Relaxed structures: NaHSO4

Shear strain was applied to NaHSO4 between [100] and [010]. The strain is the decrease of the right angle between them, in hundredths of a radian. Indices refer to the conventional cell of the ordered crystal (P21/c). Only the atoms relaxed in the strained cells.

NaHSO4 (P21/c), relaxed in r2SCAN (VASP):
{"group": "P2_1/c", "cell": {"a": 5.088, "b": 7.511, "c": 9.207, "beta": 112.76}, "sites": [["H", "4e", 0.3886, 0.0426, 0.1251], ["Na", "4e", 0.0087, 0.5048, 0.7955], ["O", "4e", 0.2292, 0.6233, 0.0588], ["O", "4e", 0.2824, 0.5677, 0.6318], ["O", "4e", 0.2969, 0.2454, 0.8344], ["O", "4e", 0.3687, 0.6695, 0.403], ["S", "4e", 0.4051, 0.7249, 0.5624]]}

NaHSO4 (P21/c), relaxed in PBE (VASP):
{"group": "P2_1/c", "cell": {"a": 5.17, "b": 7.736, "c": 9.479, "beta": 112.68}, "sites": [["H", "4e", 0.3917, 0.0395, 0.1198], ["Na", "4e", 0.0095, 0.5033, 0.7964], ["O", "4e", 0.225, 0.63, 0.0552], ["O", "4e", 0.2859, 0.5676, 0.629], ["O", "4e", 0.3, 0.2464, 0.8371], ["O", "4e", 0.3737, 0.6686, 0.4049], ["S", "4e", 0.4054, 0.7234, 0.5606]]}

NaHSO4 (P21/c), +1.2% shear strain between [100] and [010], relaxed in r2SCAN (VASP):
{"group": "P-1", "cell": {"a": 5.089, "b": 7.496, "c": 8.643, "alpha": 89.88, "beta": 79.81, "gamma": 89.31}, "sites": [["H", "2i", 0.2341, 0.5424, 0.3747], ["H", "2i", 0.2631, 0.0438, 0.1253], ["Na", "2i", 0.2139, 0.5046, 0.7961], ["Na", "2i", 0.2829, 0.0067, 0.7044], ["O", "2i", 0.0368, 0.3291, 0.5968], ["O", "2i", 0.0384, 0.7444, 0.6649], ["O", "2i", 0.1503, 0.9343, 0.1317], ["O", "2i", 0.1708, 0.6245, 0.0592], ["O", "2i", 0.3314, 0.1214, 0.439], ["O", "2i", 0.3482, 0.4316, 0.3677], ["O", "2i", 0.4625, 0.2461, 0.8345], ["O", "2i", 0.4654, 0.8304, 0.9034], ["S", "2i", 0.158, 0.2744, 0.4369], ["S", "2i", 0.3428, 0.7754, 0.0624]]}

NaHSO4 (P21/c), +1.2% shear strain between [100] and [010], relaxed in PBE (VASP):
{"group": "P-1", "cell": {"a": 5.17, "b": 7.733, "c": 8.88, "alpha": 89.88, "beta": 80.19, "gamma": 89.31}, "sites": [["H", "2i", 0.2269, 0.5389, 0.3804], ["H", "2i", 0.2708, 0.0403, 0.12], ["Na", "2i", 0.2116, 0.5032, 0.7968], ["Na", "2i", 0.2851, 0.0037, 0.704], ["O", "2i", 0.0319, 0.3307, 0.595], ["O", "2i", 0.0372, 0.7453, 0.6629], ["O", "2i", 0.1562, 0.9339, 0.1291], ["O", "2i", 0.1704, 0.6316, 0.0547], ["O", "2i", 0.3311, 0.1282, 0.444], ["O", "2i", 0.3426, 0.4311, 0.371], ["O", "2i", 0.4631, 0.2473, 0.837], ["O", "2i", 0.4689, 0.8319, 0.9051], ["S", "2i", 0.1555, 0.276, 0.439], ["S", "2i", 0.345, 0.7771, 0.0604]]}

NaHSO4 (P21/c), +2.4% shear strain between [100] and [010], relaxed in r2SCAN (VASP):
{"group": "P-1", "cell": {"a": 5.09, "b": 7.496, "c": 8.643, "alpha": 89.76, "beta": 79.81, "gamma": 88.62}, "sites": [["H", "2i", 0.2322, 0.5416, 0.3744], ["H", "2i", 0.262, 0.0445, 0.1251], ["Na", "2i", 0.2133, 0.5048, 0.7962], ["Na", "2i", 0.2792, 0.0074, 0.7048], ["O", "2i", 0.0384, 0.3283, 0.5969], ["O", "2i", 0.0397, 0.7435, 0.6645], ["O", "2i", 0.1499, 0.9356, 0.1314], ["O", "2i", 0.1725, 0.6257, 0.059], ["O", "2i", 0.3322, 0.1196, 0.4376], ["O", "2i", 0.3471, 0.4301, 0.367], ["O", "2i", 0.4626, 0.2466, 0.8338], ["O", "2i", 0.4667, 0.8304, 0.9037], ["S", "2i", 0.1583, 0.2738, 0.4364], ["S", "2i", 0.3436, 0.7757, 0.0625]]}

NaHSO4 (P21/c), +2.4% shear strain between [100] and [010], relaxed in PBE (VASP):
{"group": "P-1", "cell": {"a": 5.171, "b": 7.733, "c": 8.88, "alpha": 89.77, "beta": 80.19, "gamma": 88.62}, "sites": [["H", "2i", 0.2257, 0.5382, 0.3806], ["H", "2i", 0.2698, 0.0411, 0.1202], ["Na", "2i", 0.2096, 0.5029, 0.7973], ["Na", "2i", 0.2833, 0.004, 0.7043], ["O", "2i", 0.0323, 0.33, 0.5951], ["O", "2i", 0.0376, 0.7443, 0.6629], ["O", "2i", 0.1558, 0.9355, 0.129], ["O", "2i", 0.171, 0.6333, 0.054], ["O", "2i", 0.3317, 0.1264, 0.4432], ["O", "2i", 0.342, 0.4296, 0.371], ["O", "2i", 0.4632, 0.2483, 0.8371], ["O", "2i", 0.4694, 0.8326, 0.9051], ["S", "2i", 0.1557, 0.2755, 0.4388], ["S", "2i", 0.3453, 0.7776, 0.0601]]}

NaHSO4 (P21/c), +3.6% shear strain between [100] and [010], relaxed in r2SCAN (VASP):
{"group": "P-1", "cell": {"a": 5.09, "b": 7.497, "c": 8.643, "alpha": 89.64, "beta": 79.81, "gamma": 87.94}, "sites": [["H", "2i", 0.2308, 0.5408, 0.3749], ["H", "2i", 0.2622, 0.0466, 0.1255], ["Na", "2i", 0.213, 0.5053, 0.7964], ["Na", "2i", 0.2783, 0.0082, 0.705], ["O", "2i", 0.0381, 0.3276, 0.5975], ["O", "2i", 0.0399, 0.7426, 0.6639], ["O", "2i", 0.1491, 0.9392, 0.1314], ["O", "2i", 0.1676, 0.6301, 0.0577], ["O", "2i", 0.3327, 0.118, 0.4378], ["O", "2i", 0.3463, 0.4285, 0.3678], ["O", "2i", 0.4646, 0.8318, 0.9032], ["O", "2i", 0.4654, 0.2483, 0.8347], ["S", "2i", 0.1582, 0.2732, 0.4368], ["S", "2i", 0.3409, 0.7775, 0.0617]]}

NaHSO4 (P21/c), +3.6% shear strain between [100] and [010], relaxed in PBE (VASP):
{"group": "P-1", "cell": {"a": 5.171, "b": 7.734, "c": 8.88, "alpha": 89.65, "beta": 80.18, "gamma": 87.94}, "sites": [["H", "2i", 0.2246, 0.5374, 0.3808], ["H", "2i", 0.2689, 0.0419, 0.1204], ["Na", "2i", 0.2075, 0.5027, 0.7979], ["Na", "2i", 0.2815, 0.0044, 0.7045], ["O", "2i", 0.0326, 0.3292, 0.5952], ["O", "2i", 0.0382, 0.7432, 0.6628], ["O", "2i", 0.1553, 0.937, 0.129], ["O", "2i", 0.1717, 0.6351, 0.0533], ["O", "2i", 0.332, 0.1246, 0.4425], ["O", "2i", 0.3412, 0.428, 0.3711], ["O", "2i", 0.4632, 0.2493, 0.8372], ["O", "2i", 0.4698, 0.8332, 0.9051], ["S", "2i", 0.1557, 0.2749, 0.4386], ["S", "2i", 0.3455, 0.7782, 0.0598]]}
